Relaxed structures: Ti4C3N

In Ti4C3N, one N atom in 4 was replaced by O, S or Cl. All runs used one cell of 32 atoms, in which the atoms and the lattice relaxed.

Ti4C3N (R-3m), relaxed in TPSS (VASP):
{"group": "R-3m", "cell": {"a": 3.049, "c": 29.847}, "sites": [["C", "3b", 0, 0, 0.5], ["C", "6c", 0, 0, 0.2511], ["N", "3a", 0, 0, 0], ["Ti", "6c", 0, 0, 0.1253], ["Ti", "6c", 0, 0, 0.3757]]}

O substituting for N in Ti4C3N (R-3m), 1 in 4, relaxed in PBE (Quantum ESPRESSO):
{"group": "R-3m", "cell": {"a": 6.11, "c": 29.849}, "sites": [["C", "3b", 0, 0, 0.5], ["C", "6c", 0, 0, 0.2511], ["C", "9d", 0, 0.5, 0.5], ["C", "18h", 0.0008, 0.5004, 0.7487], ["N", "9e", 0, 0.5, 0], ["O", "3a", 0, 0, 0], ["Ti", "6c", 0, 0, 0.1254], ["Ti", "6c", 0, 0, 0.3755], ["Ti", "18h", 0.0009, 0.5005, 0.1257], ["Ti", "18h", 0.0059, 0.503, 0.3771]]}

S substituting for N in Ti4C3N (R-3m), 1 in 4, relaxed in PBE (Quantum ESPRESSO):
{"group": "R-3m", "cell": {"a": 6.173, "c": 30.153}, "sites": [["C", "3b", 0, 0, 0.5], ["C", "6c", 0, 0, 0.2485], ["C", "9d", 0, 0.5, 0.5], ["C", "18h", 0.0008, 0.5004, 0.2504], ["N", "9e", 0, 0.5, 0], ["S", "3a", 0, 0, 0], ["Ti", "6c", 0, 0, 0.1258], ["Ti", "6c", 0, 0, 0.3758], ["Ti", "18h", 0.0029, 0.5014, 0.1265], ["Ti", "18h", 0.0175, 0.5087, 0.3795]]}

Cl substituting for N in Ti4C3N (R-3m), 1 in 4, relaxed in PBE (Quantum ESPRESSO):
{"group": "R-3m", "cell": {"a": 6.181, "c": 30.169}, "sites": [["C", "3b", 0, 0, 0.5], ["C", "6c", 0, 0, 0.2478], ["C", "9d", 0, 0.5, 0.5], ["C", "18h", 0.0005, 0.5003, 0.7493], ["Cl", "3a", 0, 0, 0], ["N", "9e", 0, 0.5, 0], ["Ti", "6c", 0, 0, 0.1257], ["Ti", "6c", 0, 0, 0.3756], ["Ti", "18h", 0.0032, 0.5016, 0.1268], ["Ti", "18h", 0.0229, 0.5114, 0.3807]]}

Cl substituting for N in Ti4C3N (R-3m), 1 in 4, relaxed in TPSS (VASP):
{"group": "R-3m", "cell": {"a": 6.18, "c": 30.129}, "sites": [["C", "3b", 0, 0, 0.5], ["C", "6c", 0, 0, 0.2476], ["C", "9d", 0, 0.5, 0.5], ["C", "18h", 0.0005, 0.5002, 0.7493], ["Cl", "3a", 0, 0, 0], ["N", "9e", 0, 0.5, 0], ["Ti", "6c", 0, 0, 0.1256], ["Ti", "6c", 0, 0, 0.3756], ["Ti", "18h", 0.0032, 0.5016, 0.1267], ["Ti", "18h", 0.0234, 0.5117, 0.3804]]}
